Relaxed structures: HfTiSi4

Films of HfTiSi4 with (110) faces were cut to different thicknesses. Each has the bulk's composition, and bare surfaces. Indices refer to the conventional cell of the ordered crystal (F222). The in-plane lattice was held at the bulk's, and all atoms relaxed.

HfTiSi4 (F222), relaxed in PBEsol (VASP):
{"group": "F222", "cell": {"a": 4.888, "b": 8.361, "c": 8.709}, "sites": [["Hf", "4d", 0.25, 0.25, 0.75], ["Si", "8f", 0, 0.1579, 0], ["Si", "8i", 0.25, 0.0891, 0.25], ["Ti", "4b", 0, 0, 0.5]]}

The (110) surface of HfTiSi4 (F222), 4.2 Å film, relaxed in PBEsol (VASP):
12
Lattice="4.8416 0 0 0 8.708 0 0 0 16.4702" pbc="T T F"
Si 2.477 4.989 6.713
Si 0.065 5.939 6.786
Hf 3.592 2.554 7.029
Ti 1.117 8.324 7.196
Si 1.195 2.189 7.942
Si 3.569 8.66 7.894
Si 2.506 6.543 8.528
Si 0.131 4.306 8.576
Ti 2.583 3.97 9.274
Hf 0.108 6.908 9.441
Si 3.635 1.585 9.685
Si 1.223 0.635 9.757

The (110) surface of HfTiSi4 (F222), 6.3 Å film, relaxed in PBEsol (VASP):
18
Lattice="4.8416 0 0 0 8.708 0 0 0 18.5801" pbc="T T F"
Si 0.557 6.368 6.482
Si 2.228 4.44 6.629
Hf 3.556 2.246 7.26
Ti 1.143 8.664 7.503
Si 0.011 4.382 7.893
Si 2.492 6.521 7.958
Si 3.552 8.648 8.415
Si 1.16 2.268 8.481
Ti 2.467 4.336 9.29
Hf 0.046 6.556 9.29
Si 3.774 2.268 10.099
Si 1.381 8.648 10.165
Si 2.442 6.521 10.622
Si 0.081 4.382 10.688
Ti 3.791 8.664 11.078
Hf 1.377 2.246 11.32
Si 2.706 4.44 11.952
Si 4.377 6.368 12.098

The (110) surface of HfTiSi4 (F222), 8.4 Å film, relaxed in PBEsol (VASP):
24
Lattice="4.8416 0 0 0 8.708 0 0 0 20.69" pbc="T T F"
Si 0.529 6.315 6.572
Si 2.267 4.433 6.698
Hf 3.611 2.228 7.083
Ti 1.239 8.663 7.282
Si 4.815 4.355 7.966
Si 2.504 6.548 8.033
Si 3.654 0.009 8.439
Si 1.214 2.222 8.424
Ti 2.43 4.367 9.379
Hf 0.046 6.556 9.365
Si 1.408 0.016 9.895
Si 3.724 2.182 9.855
Si 4.76 4.37 10.795
Si 2.443 6.536 10.835
Ti 3.737 0.013 11.311
Hf 1.28 2.202 11.325
Si 2.513 4.363 12.25
Si 0.111 6.576 12.266
Si 1.352 0.001 12.724
Si 3.663 2.194 12.657
Ti 0.086 4.309 13.408
Hf 2.556 6.582 13.607
Si 3.9 0.079 13.992
Si 0.797 1.961 14.118
